Crystal record: Pr2MgSnO6 (P4/mmm)

Pr2MgSnO6 was derived from La2ZnSiO6 (P4/mmm; itself made from LaAlO3 by substitution) by replacing Si by Sn, then replacing Zn by Mg, then replacing La by Pr.

The geometry is from PBEsol (VASP, 520 eV cutoff) under symmetry constraints. Values from the machine-learned potential MACE-MPA-0 follow a separate relaxation.

Computing times, on virtual CPUs of a shared server
Method | k-points | One run
PBEsol (VASP) | 8×8×4 | 6 min on 4 CPUs
MACE-MPA-0 | n/a | under 1 s on 1 CPU
One run is the wall time to compute the 10-atom cell from scratch, at fixed geometry with those k-points, plus any analysis of its bands, orbitals and charges, which differs between methods.

A machine-learned potential finds that this structure, once disturbed, distorts and gains at least 179 meV per atom. The density of states is a broadened average over interpolated bands, and can be 20% or more from the value at the Fermi level itself. PBEsol often misses the gap of magnetic compounds like this one. PBEsol: The 4f electrons are frozen in the core as in Lu3+, so there are no 4f levels or moments; without U the 4f levels lie too near the Fermi level. The spins were started parallel, and another order may lie lower.

Property | Method and value
Formation energy (eV/atom) | PBEsol gives −2.617, MACE-MPA-0 gives −2.702
Spin moment per atom (μB) | PBEsol gives 0.40
Volume per atom (Å³) | PBEsol gives 12.37, MACE-MPA-0 gives 12.89
Density of states at E_F (states/eV per atom) | PBEsol gives 1.76

It has no band gap in PBEsol, and the states at the Fermi level are mainly Pr f.

At 0 K, MACE-MPA-0 finds it unstable, with imaginary vibration at the zone centre (down to 134i cm⁻¹).

The crystal is tetragonal (P4/mmm). Its primitive cell in fractional coordinates:
a, b, c = 3.945, 3.945, 7.951 Å; α, β, γ = 90°, 90°, 90°
O 0.5 0 0
O 0 0.5 0
O 0 0 0.2526
O 0.5 0 0.5
O 0 0.5 0.5
O 0 0 0.7474
Sn 0 0 0
Mg 0 0 0.5
Pr 0.5 0.5 0.2862
Pr 0.5 0.5 0.7138